Relaxed structures: Sc3AlN4

A uniaxial stress strained Sc3AlN4 along [0001]. Positive strain is tensile. Indices refer to the conventional cell of the ordered crystal (R-3m). On the cubic axes of the simpler crystal in which Al and Sc aren't told apart, [0001] is of the type <111>. The atoms and the rest of the lattice relaxed, so that the only stress is the imposed one.

Sc3AlN4 (R-3m), -0.8% uniaxial strain along [0001], relaxed in PBEsol (VASP):
{"group": "R-3m", "cell": {"a": 3.104, "c": 59.932}, "sites": [["Al", "6c", 0, 0, 0.3735], ["N", "6c", 0, 0, 0.0588], ["N", "6c", 0, 0, 0.1882], ["N", "6c", 0, 0, 0.3118], ["N", "6c", 0, 0, 0.4353], ["Sc", "3a", 0, 0, 0], ["Sc", "3b", 0, 0, 0.5], ["Sc", "6c", 0, 0, 0.1235], ["Sc", "6c", 0, 0, 0.253]]}

Sc3AlN4 (R-3m), -1.6% uniaxial strain along [0001], relaxed in PBEsol (VASP):
{"group": "R-3m", "cell": {"a": 3.109, "c": 59.448}, "sites": [["Al", "6c", 0, 0, 0.3735], ["N", "6c", 0, 0, 0.0588], ["N", "6c", 0, 0, 0.1882], ["N", "6c", 0, 0, 0.3118], ["N", "6c", 0, 0, 0.4353], ["Sc", "3a", 0, 0, 0], ["Sc", "3b", 0, 0, 0.5], ["Sc", "6c", 0, 0, 0.1235], ["Sc", "6c", 0, 0, 0.253]]}

Sc3AlN4 (R-3m), -2.4% uniaxial strain along [0001], relaxed in PBEsol (VASP):
{"group": "R-3m", "cell": {"a": 3.114, "c": 58.965}, "sites": [["Al", "6c", 0, 0, 0.3735], ["N", "6c", 0, 0, 0.0588], ["N", "6c", 0, 0, 0.1883], ["N", "6c", 0, 0, 0.3118], ["N", "6c", 0, 0, 0.4352], ["Sc", "3a", 0, 0, 0], ["Sc", "3b", 0, 0, 0.5], ["Sc", "6c", 0, 0, 0.1235], ["Sc", "6c", 0, 0, 0.2531]]}

Sc3AlN4 (R-3m), -2.4% uniaxial strain along [0001], other dimensions held, relaxed in PBEsol (VASP):
{"group": "R-3m", "cell": {"a": 3.1, "c": 58.965}, "sites": [["Al", "6c", 0, 0, 0.3735], ["N", "6c", 0, 0, 0.0587], ["N", "6c", 0, 0, 0.1883], ["N", "6c", 0, 0, 0.3118], ["N", "6c", 0, 0, 0.4352], ["Sc", "3a", 0, 0, 0], ["Sc", "3b", 0, 0, 0.5], ["Sc", "6c", 0, 0, 0.1235], ["Sc", "6c", 0, 0, 0.2531]]}
